Relaxed structures: NbC

Biaxial strain was applied to NbC in the (111) plane. Positive strain is tensile. The atoms and the rest of the lattice relaxed, so that the only stress is the imposed one.

NbC (Fm-3m), relaxed in AM05 (VASP):
{"group": "Fm-3m", "cell": {"a": 4.464}, "sites": [["C", "4b", 0, 0, 0.5], ["Nb", "4a", 0, 0, 0]]}

NbC (Fm-3m), -0.8% biaxial strain in the (111) plane, relaxed in PBEsol (our DFT code):
{"group": "R-3m", "cell": {"a": 3.121, "c": 7.752}, "sites": [["C", "3b", 0, 0, 0.5], ["Nb", "3a", 0, 0, 0]]}

NbC (Fm-3m), -0.8% biaxial strain in the (111) plane, relaxed in AM05 (VASP):
{"group": "R-3m", "cell": {"a": 3.131, "c": 7.78}, "sites": [["C", "3b", 0, 0, 0.5], ["Nb", "3a", 0, 0, 0]]}

NbC (Fm-3m), -0.8% biaxial strain in the (111) plane, relaxed in r2SCAN (our DFT code):
{"group": "R-3m", "cell": {"a": 3.144, "c": 7.805}, "sites": [["C", "3b", 0, 0, 0.5], ["Nb", "3a", 0, 0, 0]]}

NbC (Fm-3m), +0.8% biaxial strain in the (111) plane, relaxed in PBEsol (our DFT code):
{"group": "R-3m", "cell": {"a": 3.172, "c": 7.662}, "sites": [["C", "3b", 0, 0, 0.5], ["Nb", "3a", 0, 0, 0]]}

NbC (Fm-3m), +0.8% biaxial strain in the (111) plane, relaxed in AM05 (VASP):
{"group": "R-3m", "cell": {"a": 3.182, "c": 7.683}, "sites": [["C", "3b", 0, 0, 0.5], ["Nb", "3a", 0, 0, 0]]}

NbC (Fm-3m), +0.8% biaxial strain in the (111) plane, relaxed in r2SCAN (our DFT code):
{"group": "R-3m", "cell": {"a": 3.194, "c": 7.719}, "sites": [["C", "3b", 0, 0, 0.5], ["Nb", "3a", 0, 0, 0]]}

NbC (Fm-3m), +1.6% biaxial strain in the (111) plane, relaxed in PBEsol (our DFT code):
{"group": "R-3m", "cell": {"a": 3.197, "c": 7.618}, "sites": [["C", "3b", 0, 0, 0.5], ["Nb", "3a", 0, 0, 0]]}

NbC (Fm-3m), +1.6% biaxial strain in the (111) plane, relaxed in AM05 (VASP):
{"group": "R-3m", "cell": {"a": 3.207, "c": 7.637}, "sites": [["C", "3b", 0, 0, 0.5], ["Nb", "3a", 0, 0, 0]]}

NbC (Fm-3m), +1.6% biaxial strain in the (111) plane, other dimensions held, relaxed in PBEsol (our DFT code):
{"group": "R-3m", "cell": {"a": 3.197, "c": 7.707}, "sites": [["C", "3b", 0, 0, 0.5], ["Nb", "3a", 0, 0, 0]]}

NbC (Fm-3m), +1.6% biaxial strain in the (111) plane, other dimensions held, relaxed in AM05 (VASP):
{"group": "R-3m", "cell": {"a": 3.207, "c": 7.732}, "sites": [["C", "3b", 0, 0, 0.5], ["Nb", "3a", 0, 0, 0]]}

NbC (Fm-3m), +1.6% biaxial strain in the (111) plane, other dimensions held, relaxed in r2SCAN (our DFT code):
{"group": "R-3m", "cell": {"a": 3.22, "c": 7.762}, "sites": [["C", "3b", 0, 0, 0.5], ["Nb", "3a", 0, 0, 0]]}
